Relaxed structures: Pb2SnNb3O9

Shear strain was applied to Pb2SnNb3O9 between [100] and [001]. The strain is the decrease of the right angle between them, in hundredths of a radian. Indices refer to the conventional cell of the ordered crystal (Cmmm). On the cubic axes of the simpler crystal in which Sn and Pb aren't told apart, [001] is of the type <100> and [100] is of the type <110>. Only the atoms relaxed in the strained cells.

Pb2SnNb3O9 (Cmmm), +1.12% shear strain between [100] and [001], relaxed in r2SCAN (VASP):
{"group": "C2/m", "cell": {"a": 5.69, "b": 17.3, "c": 4.058, "beta": 90.64}, "sites": [["Nb", "2c", 0, 0, 0.5], ["Nb", "4h", 0, 0.3335, 0.5], ["O", "2a", 0, 0, 0], ["O", "4f", 0.25, 0.25, 0.5], ["O", "4g", 0, 0.3336, 0], ["O", "8j", 0.2499, 0.0834, 0.4998], ["Pb", "4g", 0, 0.166, 0], ["Sn", "2b", 0, 0.5, 0]]}

Pb2SnNb3O9 (Cmmm), +1.12% shear strain between [100] and [001], relaxed in PBEsol (VASP):
{"group": "C2/m", "cell": {"a": 5.655, "b": 17.224, "c": 4.036, "beta": 90.64}, "sites": [["Nb", "2c", 0, 0, 0.5], ["Nb", "4h", 0, 0.3335, 0.5], ["O", "2a", 0, 0, 0], ["O", "4f", 0.25, 0.25, 0.5], ["O", "4g", 0, 0.3337, 0], ["O", "8j", 0.2498, 0.4167, 0.5001], ["Pb", "4g", 0, 0.166, 0], ["Sn", "2b", 0, 0.5, 0]]}

Pb2SnNb3O9 (Cmmm), +2.25% shear strain between [100] and [001], relaxed in r2SCAN (VASP):
{"group": "C2/m", "cell": {"a": 5.69, "b": 17.3, "c": 4.058, "beta": 91.29}, "sites": [["Nb", "2c", 0, 0, 0.5], ["Nb", "4h", 0, 0.3335, 0.5], ["O", "2a", 0, 0, 0], ["O", "4f", 0.25, 0.25, 0.5], ["O", "4g", 0, 0.3336, 0], ["O", "8j", 0.2499, 0.0834, 0.4997], ["Pb", "4g", 0, 0.166, 0], ["Sn", "2b", 0, 0.5, 0]]}

Pb2SnNb3O9 (Cmmm), +2.25% shear strain between [100] and [001], relaxed in PBEsol (VASP):
{"group": "C2/m", "cell": {"a": 5.656, "b": 17.224, "c": 4.036, "beta": 91.29}, "sites": [["Nb", "2c", 0, 0, 0.5], ["Nb", "4h", 0, 0.3335, 0.5], ["O", "2a", 0, 0, 0], ["O", "4f", 0.25, 0.25, 0.5], ["O", "4g", 0, 0.3337, 0], ["O", "8j", 0.2499, 0.4167, 0.5001], ["Pb", "4g", 0, 0.166, 0], ["Sn", "2b", 0, 0.5, 0]]}

Pb2SnNb3O9 (Cmmm), +3.38% shear strain between [100] and [001], relaxed in r2SCAN (VASP):
{"group": "C2/m", "cell": {"a": 5.691, "b": 17.3, "c": 4.058, "beta": 91.94}, "sites": [["Nb", "2c", 0, 0, 0.5], ["Nb", "4h", 0, 0.3335, 0.5], ["O", "2a", 0, 0, 0], ["O", "4f", 0.25, 0.25, 0.5], ["O", "4g", 0, 0.3337, 0], ["O", "8j", 0.2499, 0.0834, 0.4996], ["Pb", "4g", 0, 0.166, 0], ["Sn", "2b", 0, 0.5, 0]]}

Pb2SnNb3O9 (Cmmm), +3.38% shear strain between [100] and [001], relaxed in PBEsol (VASP):
{"group": "C2/m", "cell": {"a": 5.656, "b": 17.224, "c": 4.037, "beta": 91.94}, "sites": [["Nb", "2c", 0, 0, 0.5], ["Nb", "4h", 0, 0.3335, 0.5], ["O", "2a", 0, 0, 0], ["O", "4f", 0.25, 0.25, 0.5], ["O", "4g", 0, 0.3337, 0], ["O", "8j", 0.2499, 0.4167, 0.5001], ["Pb", "4g", 0, 0.166, 0], ["Sn", "2b", 0, 0.5, 0]]}
